Relaxed structures: Pt3SSe5

The amount of Sb in Pt3SSe5 was varied, by putting it in place of one Se atom (site 3 of 5) in cells of 36 and 9 atoms. In each cell the atoms and the lattice relaxed.

Sb substituting for Se (site 3 of 5) in Pt3SSe5 (P3m1), 5% Sb, relaxed in rev-vdW-DF2 (VASP):
{"group": "P3m1", "cell": {"a": 7.532, "c": 14.827}, "sites": [["Pt", "1b", "1/3", "2/3", 0.3331], ["Pt", "1b", "1/3", "2/3", 0.674], ["Pt", "1b", "1/3", "2/3", 0.9953], ["Pt", "3d", 0.3332, 0.1666, 0.9951], ["Pt", "3d", 0.3335, 0.1668, 0.3334], ["Pt", "3d", 0.3365, 0.1683, 0.6751], ["S", "1c", "2/3", "1/3", 0.7655], ["S", "3d", 0.1647, 0.3293, 0.7501], ["Sb", "1a", 0, 0, 0.5752], ["Se", "1a", 0, 0, 0.245], ["Se", "1a", 0, 0, 0.9073], ["Se", "1c", "2/3", "1/3", 0.0828], ["Se", "1c", "2/3", "1/3", 0.4217], ["Se", "3d", 0.1662, 0.3323, 0.4213], ["Se", "3d", 0.1665, 0.3331, 0.0826], ["Se", "3d", 0.5004, 0.0008, 0.2455], ["Se", "3d", 0.5006, 0.0011, 0.9073], ["Se", "3d", 0.5016, 0.0032, 0.5896]]}

Sb substituting for Se (site 3 of 5) in Pt3SSe5 (P3m1), 20% Sb, relaxed in rev-vdW-DF2 (VASP) (doubtful):
9
Lattice="1.8985 -3.2883 0 -3.797 0 0 0 0 -14.7483" pbc="T T T"
Pt -1.899 -1.096 -14.674
Se 0 -2.192 -13.379
S 0 0 -11.208
Pt -1.899 -1.096 -10.029
Sb 0 -2.192 -8.577
Se 0 0 -6.192
Pt -1.899 -1.096 -4.884
Se 0 -2.192 -3.596
Se 0 0 -1.202
